Monoclinic In6PSb5 from first principles

The starting structure is that of InSb (Fm-3m), with 1/6 of the Sb replaced by P in one ordered arrangement.

How was it computed?
The geometry is from r2SCAN (VASP, 450 eV cutoff) under symmetry constraints. Values from PBEsol (VASP) and the machine-learned potential MACE-MPA-0 follow a separate relaxation.

Computing times, on virtual CPUs of a shared Intel Xeon server
Method | k-points | One run
r2SCAN (VASP) | 8×8×8 | 6.4 min on 16 CPUs
PBEsol (VASP) | 8×8×8 | 6.1 min on 8 CPUs
HSE06 (VASP) | 5×5×5 | 3.7 h on 16 CPUs
MACE-MPA-0 | n/a | under 1 s on 1 CPU
One run is the wall time to compute the 12-atom cell from scratch, at fixed geometry with those k-points, plus any analysis of its bands, orbitals and charges, which differs between methods.

The formation energy's elemental references include orthorhombic P. The density of states is a broadened average over interpolated bands, and can be 20% or more from the value at the Fermi level itself.

What does the calculation predict?
Property | Method and value
Formation energy (eV/atom) | r2SCAN gives −0.041, PBEsol gives 0.011, MACE-MPA-0 gives 0.013
Volume per atom (Å³) | r2SCAN gives 27.03, PBEsol gives 26.28, MACE-MPA-0 gives 27.38
Bulk modulus (GPa) | MACE-MPA-0 gives 47
Density of states within 0.4 eV of E_F (states/eV per atom) | r2SCAN gives 0.52, PBEsol gives 0.54

It has no band gap in r2SCAN.

What is known of its stability?
At 0 K, MACE-MPA-0 finds a vibration that is very soft or unstable.

Where are the atoms?
The crystal is monoclinic, C2/m (No. 12), with a = 14.308 Å, b = 4.184 Å, c = 12.006 Å, β = 115.5°. Its sites are P 2d (0, 1/2, 1/2); In 4i (0.1672, 0, 0.0853), 4i (0.1437, 0, 0.5729), 4i (0.5069, 0, 0.2682); Sb 4i (0.1721, 0, 0.3420), 4i (0.1641, 0, 0.8292), 2b (0, 1/2, 0).